Computed properties of Zr2PtCo3Ge4 (P-4m2)

This crystal was built from Zr2PtNi3Si4 (P-4m2) by replacing Ni by Co, then replacing Si by Ge.

Structure relaxed by r2SCAN in our DFT code. Relaxed separately: the hybrid HSE06 (our DFT code), PBEsol (our DFT code) and the machine-learned potential MACE-MPA-0.

Computing times, on virtual CPUs of a shared AMD EPYC server
Method | k-points | One run
r2SCAN (our DFT code) | 8×8×3 | 62 s on 1 CPU
r2SCAN (VASP) | 8×8×3 | not given
PBEsol (our DFT code) | 8×8×3 | 29 s on 1 CPU
SCAN (VASP) | 8×8×3 | not given
MS0 (VASP) | 8×8×3 | not given
HISS (our DFT code) | 8×8×3 | 80 s on 6 CPUs
HSE06 (our DFT code) | 8×8×3 | 73 s on 6 CPUs
MACE-MPA-0 | n/a | under 1 s on 1 CPU
PBEsol+DMFT (w2dynamics) | 10×10×4 | not given
One run is the wall time to compute the 10-atom cell from scratch, at fixed geometry with those k-points, plus any analysis of its bands, orbitals and charges, which differs between methods. DMFT's k-points and times are for primitive cells, which can have fewer atoms, and one run covers its bands and all the iterations of its loop.

The properties listed below are for a state with no moment on Co. HSE06 tends to make a metal's bands too wide and its moments too large, so a GGA is often nearer to measurement. The density of states is a broadened average over interpolated bands, and can be 20% or more from the value at the Fermi level itself.

The crystal is tetragonal (P-4m2). Its primitive cell in POSCAR format:
Zr2PtCo3Ge4
1.0
3.946 0 0
0 3.946 0
0 0 9.6363
Ge Co Zr Pt
4 3 2 1
Direct
0.5 0.5 0.5
0 0 0.5
0 0.5 0.8499
0.5 0 0.1501
0 0 0
0 0.5 0.6207
0.5 0 0.3793
0 0.5 0.2612
0.5 0 0.7388
0.5 0.5 0

Method | Formation energy (eV/atom) | Volume per atom (Å³) | Bulk modulus (GPa) | Density of states within 0.4 eV of E_F (states/eV per atom)
r2SCAN | −0.485 | 15.00 | n/a | 0.51
HSE06 | −0.452 | 14.82 | n/a | 0.31
PBEsol | −0.597 | 14.81 | n/a | 0.56
MACE-MPA-0 | −0.510 | 15.38 | 172 | n/a

It has no band gap in r2SCAN, and the states at the Fermi level are mainly Co d and Zr d. It has none in HISS or HSE06 either. Dynamical mean-field theory (PBEsol+DMFT in w2dynamics; U = 7.3 eV and J = 0.88 eV on Co d) describes the paramagnet at 600 K. Such results depend on U and J. The paramagnet is a Fermi liquid. It has a mass enhancement of 1.3 and no large unscreened d moment.

At 0 K, MACE-MPA-0 finds no imaginary vibration in a supercell of 40 atoms.